Magnetic moments of La2RhCoZn2 (Pnma)

The starting structure is that of MgLaRh (Pnma), with the Rh on one of its sites replaced by Co, and Mg replaced by Zn.

VASP relaxed the atoms and the lattice in PBE, with PBE PAW potentials (Co, Zn, Rh_pv, La), a 520 eV cutoff, Gaussian smearing of 0.1 eV and 4×7×2 k-points along the computed cell's own vectors. The spins are collinear and spin–orbit coupling is left out, so no moment has an orbital part. An atom's moment is the part within a sphere round it, so the atoms' moments needn't add up to the cell's.

Computing times, on virtual CPUs of a shared server
Method | k-points | Work | Runs | Total CPU time
PBE (VASP) | 4×7×2 | 1 cell of 24 atoms, relaxed | 4 | 25 h
A total includes any relaxation, mostly from another method's geometry, and further runs for band edges, spin states, other properties or references, whose cells and meshes can differ.

The PBE formation energy is against the pure elements, each relaxed by the same method, and has no fitted corrections. In a test on known compounds, such values lay typically 0.05 eV per atom from measured enthalpies, and over 0.18 in one case of ten. It doesn't show whether the crystal is stable against other compounds.

The crystal is orthorhombic (Pnma). Its 24-atom cell in JSON:
{"lattice_angstrom": [[7.3099, 0.0, 0.0], [0.0, 4.0358, 0.0], [0.0, 0.0, 16.4536]], "species": ["Co", "Co", "Co", "Co", "Zn", "Zn", "Zn", "Zn", "Zn", "Zn", "Zn", "Zn", "Rh", "Rh", "Rh", "Rh", "La", "La", "La", "La", "La", "La", "La", "La"], "fractional": [[0.25, 0.25, 0.6853], [0.75, 0.25, 0.8147], [0.25, 0.75, 0.1853], [0.75, 0.75, 0.3147], [0.5007, 0.75, 0.0639], [0.4993, 0.25, 0.9361], [0.8707, 0.75, 0.1506], [0.9993, 0.25, 0.5639], [0.1293, 0.25, 0.8494], [0.3707, 0.75, 0.3494], [0.6293, 0.25, 0.6506], [0.0007, 0.75, 0.4361], [0.739, 0.25, 0.0642], [0.261, 0.75, 0.9358], [0.761, 0.75, 0.5642], [0.239, 0.25, 0.4358], [0.3286, 0.75, 0.5629], [0.4575, 0.75, 0.7805], [0.0425, 0.25, 0.2805], [0.9575, 0.75, 0.7195], [0.6714, 0.25, 0.4371], [0.5425, 0.25, 0.2195], [0.1714, 0.25, 0.0629], [0.8286, 0.75, 0.9371]]}

Spin moments in μB, in the same order of atoms:
PBE: 0.00 0.00 0.00 0.00 0.00 0.00 0.00 0.00 0.00 0.00 0.00 0.00 0.00 0.00 0.00 0.00 0.00 0.00 0.00 0.00 0.00 0.00 0.00 0.00

Property | Method and value
Net spin moment of the 24-atom cell | PBE gives 0.00 μB
Formation energy | PBE gives −0.422 eV/atom
Volume | PBE gives 20.23 Å³ per atom

In PBE the state given has no atom with a moment of 0.1 μB or more, and no gap or one of under 0.1 eV. Its spins started with sizes of 2.5 μB on Co. The crystal was first relaxed from a start with parallel spins, and two other patterns of signs were then tried at that geometry. Both ended with much the same moments as the first. An order that wasn't tried may lie lower. The relaxation kept the symmetry of the atoms and their starting spins. Any distortions of under 0.02 Å were then averaged out.